Crystal record: Na2CuClBr2 (P3m1)

This crystal was modelled from Ag2CuClBr2 (P3m1; itself made from AgBr by substitution) by replacing Ag by Na.

How was it computed?
PBE: plane-wave DFT (VASP), gave the structure
PET-OMat-S: machine-learned potential, relaxed for itself

Computing times, on virtual CPUs of a shared server
Method | k-points | One run
PBE (VASP) | 11×11×4 | 2.1 min on 1 CPU
PET-OMat-S | n/a | under 1 s on 1 CPU
One run is the wall time to compute the 6-atom cell from scratch, at fixed geometry with those k-points, plus any analysis of its bands, orbitals and charges, which differs between methods.

A machine-learned potential finds that this structure, once disturbed, distorts and gains at least 70 meV per atom. The formation energy's elemental references include the Br2 molecule.

Where are the atoms?
The crystal is trigonal (P3m1). Its primitive cell in POSCAR format:
Na2CuClBr2
1.0
4.0613 0 0
-2.0307 3.5172 0
0 0 9.8376
Cl Cu Br Na
1 1 2 2
Direct
0 0 0.4849
0.3333 0.6667 0.3264
0.3333 0.6667 0.834
0.6667 0.3333 0.206
0 0 0.0087
0.6667 0.3333 0.6401

Cu has 3 Br at 2.63 and 3 Cl at 2.82 Å.

What does the calculation predict?
Property | PBE | PET-OMat-S
Band gap (eV) | 1.37 | n/a
Formation energy (eV/atom) | −1.164 | −1.229
Volume per atom (Å³) | 23.42 | 23.26
Harmonic-mean electron mass (m_e) | 0.309 | n/a
Harmonic-mean hole mass (m_e) | 2.25 | n/a

In PBE the gap is direct; the valence edge is mainly Cu d; the conduction edge is mainly Cu s and Br s.

What is known of its stability?
At 0 K, PET-OMat-S finds it unstable, with imaginary vibration at the zone centre (down to 48i cm⁻¹).